Trigonal Cd2HgO3 from first principles

The starting structure is a calculated one from the Alexandria database (agm005834664).

We optimised the atoms and lattice with plane-wave HSE06 in our DFT code, keeping the symmetry. We then ran the hybrid HISS+SOC (our DFT code) on the result. For comparison we relaxed it with r2SCAN (our DFT code) and the machine-learned potential MACE-MPA-0.

Computing times, on virtual CPUs of a shared AMD EPYC server
Method | k-points | One run
HSE06 (our DFT code) | 12×12×12 | 45 s on 16 CPUs
HSE06 (VASP) | 5×5×5 | not given
r2SCAN (our DFT code) | 13×13×13 | 1.7 min on 1 CPU
OFR2 (VASP) | 13×13×13 | not given
r2SCAN+rVV10 (our DFT code) | 13×13×13 | 54 s on 1 CPU
HISS+SOC (our DFT code) | 5×5×5 | 78 s on 6 CPUs
MACE-MPA-0 | n/a | under 1 s on 1 CPU
One run is the wall time to compute the 6-atom cell from scratch, at fixed geometry with those k-points, plus any analysis of its bands, orbitals and charges, which differs between methods. Semilocal runs correct the energies, forces and stresses of HSE06 (VASP) and HISS+SOC (our DFT code) for a coarse k-mesh, and a single run's time leaves them out.

HISS is a doubly range-separated hybrid on PBE, with exact exchange only at middle range.

Band gap (eV): HSE06 gives 1.36, r2SCAN gives 0.43, HISS+SOC gives 2.24
Formation energy (eV/atom): HSE06 gives −0.802, r2SCAN gives −0.980, MACE-MPA-0 gives −0.935
Volume per atom (Å³): HSE06 gives 15.19, r2SCAN gives 15.10, MACE-MPA-0 gives 15.84
Bulk modulus (GPa): MACE-MPA-0 gives 92
Shear modulus (GPa): MACE-MPA-0 gives 18
Highest phonon at Γ (cm⁻¹): MACE-MPA-0 gives 624

In HSE06 the gap is indirect; the conduction edge is mainly Cd s and O s.

At 0 K, PBEsol in our DFT code finds no imaginary vibration at the zone centre.

The crystal is trigonal (R-3m). Its primitive cell in fractional coordinates:
a, b, c = 3.437, 3.437, 9.127 Å; α, β, γ = 100.85°, 100.85°, 60°
O 0.5 0.5 0.5
O 0.9266 0.9266 0.7798
O 0.0734 0.0734 0.2202
Cd 0.7839 0.7839 0.3517
Cd 0.2161 0.2161 0.6483
Hg 0 0 0